Relaxed structures: YB2

In YB2, a fraction x of the Y atoms was replaced by Ti. Every composition used one cell of 12 atoms with 4 of these sites, and the atoms and the lattice relaxed.

Y3TiB8 (P6/mmm), relaxed in PBEsol (VASP):
{"group": "P6/mmm", "cell": {"a": 6.44, "c": 3.665}, "sites": [["B", "2d", "1/3", "2/3", 0.5], ["B", "6m", 0.1596, 0.3192, 0.5], ["Ti", "1a", 0, 0, 0], ["Y", "3f", 0, 0.5, 0]]}

YTiB4 (Pmmm), relaxed in r2SCAN (VASP):
{"group": "Pmmm", "cell": {"a": 3.152, "b": 3.545, "c": 5.566}, "sites": [["B", "2r", 0, 0.5, 0.3083], ["B", "2t", 0.5, 0.5, 0.1554], ["Ti", "1a", 0, 0, 0], ["Y", "1d", 0.5, 0, 0.5]]}

YTiB4 (Pmmm), relaxed in PBEsol (VASP):
{"group": "Pmmm", "cell": {"a": 3.139, "b": 3.501, "c": 5.519}, "sites": [["B", "2r", 0, 0.5, 0.3114], ["B", "2t", 0.5, 0.5, 0.1562], ["Ti", "1a", 0, 0, 0], ["Y", "1d", 0.5, 0, 0.5]]}

YTiB4 (Pmmm), relaxed in LDA (GPAW):
{"group": "Pmmm", "cell": {"a": 3.111, "b": 3.474, "c": 5.473}, "sites": [["B", "2r", 0, 0.5, 0.3113], ["B", "2t", 0.5, 0.5, 0.1562], ["Ti", "1a", 0, 0, 0], ["Y", "1d", 0.5, 0, 0.5]]}

YTi3B8 (P6/mmm), relaxed in PBEsol (VASP):
{"group": "P6/mmm", "cell": {"a": 6.176, "c": 3.357}, "sites": [["B", "2d", "1/3", "2/3", 0.5], ["B", "6m", 0.1719, 0.3438, 0.5], ["Ti", "3f", 0, 0.5, 0], ["Y", "1a", 0, 0, 0]]}
